Relaxed structures: MgZn5O6

Biaxial strain was applied to MgZn5O6 in the (10-10) plane. Positive strain is tensile. Indices refer to the conventional cell of the ordered crystal (P31m). On the hexagonal axes of the simpler crystal in which Mg and Zn aren't told apart, (10-10) is of the type {11-20}. The atoms and the rest of the lattice relaxed, so that the only stress is the imposed one.

MgZn5O6 (P31m), -1% biaxial strain in the (10-10) plane, relaxed in PBE (GPAW):
{"group": "Cm", "cell": {"a": 5.629, "b": 9.955, "c": 5.224, "beta": 90.0}, "sites": [["Mg", "2a", 0.3324, 0, 0.5006], ["O", "2a", 0.167, 0.5, 0.6172], ["O", "2a", 0.331, 0, 0.1199], ["O", "4b", 0.17, 0.1657, 0.6174], ["O", "4b", 0.3309, 0.3333, 0.1191], ["Zn", "2a", 0.168, 0.5, 0.0001], ["Zn", "4b", 0.1677, 0.1667, 0.0002], ["Zn", "4b", 0.3321, 0.3332, 0.5035]]}

MgZn5O6 (P31m), +1% biaxial strain in the (10-10) plane, relaxed in PBE (GPAW):
{"group": "Cm", "cell": {"a": 5.743, "b": 9.748, "c": 5.329, "beta": 90.0}, "sites": [["Mg", "2a", 0.3342, 0, 0.5017], ["O", "2a", 0.1626, 0.5, 0.38], ["O", "2a", 0.3354, 0, 0.8778], ["O", "4b", 0.1656, 0.1657, 0.3801], ["O", "4b", 0.3355, 0.3333, 0.8784], ["Zn", "2a", 0.1657, 0.5, 0.0023], ["Zn", "4b", 0.1656, 0.1667, 0.0024], ["Zn", "4b", 0.3345, 0.3335, 0.4991]]}

MgZn5O6 (P31m), +2% biaxial strain in the (10-10) plane, relaxed in PBE (GPAW):
{"group": "Cm", "cell": {"a": 5.8, "b": 9.654, "c": 5.382, "beta": 90.0}, "sites": [["Mg", "2a", 0.3349, 0, 0.4974], ["O", "2a", 0.1608, 0.5, 0.6212], ["O", "2a", 0.3372, 0, 0.1231], ["O", "4b", 0.1638, 0.1658, 0.6209], ["O", "4b", 0.3374, 0.3333, 0.1226], ["Zn", "2a", 0.1647, 0.5, 0.9967], ["Zn", "4b", 0.1646, 0.1667, 0.9965], ["Zn", "4b", 0.3354, 0.3337, 0.4999]]}

MgZn5O6 (P31m), +2% biaxial strain in the (10-10) plane, other dimensions held, relaxed in PBE (GPAW):
{"group": "Cm", "cell": {"a": 5.8, "b": 9.848, "c": 5.382, "beta": 90.0}, "sites": [["Mg", "2a", 0.3341, 0, 0.4984], ["O", "2a", 0.163, 0.5, 0.62], ["O", "2a", 0.3353, 0, 0.1217], ["O", "4b", 0.1656, 0.1658, 0.6199], ["O", "4b", 0.3353, 0.3333, 0.1215], ["Zn", "2a", 0.1659, 0.5, 0.9978], ["Zn", "4b", 0.1656, 0.1668, 0.9977], ["Zn", "4b", 0.3343, 0.3335, 0.5011]]}
